Relaxed structures: CuSbSe2

The crystal structure of CuSbSe2 was changed from P4mm to P21/m or Immm. The composition was held, and the atoms and the lattice relaxed within each structure's symmetry.

CuSbSe2 (P4mm), unstable to distortion according to a learned potential, relaxed in PBE+D3(BJ) (Quantum ESPRESSO):
{"group": "P4mm", "cell": {"a": 4.897, "c": 3.756}, "sites": [["Cu", "1a", 0, 0, 0.1351], ["Sb", "1b", 0.5, 0.5, 0.7168], ["Se", "2c", 0, 0.5, 0.074]]}
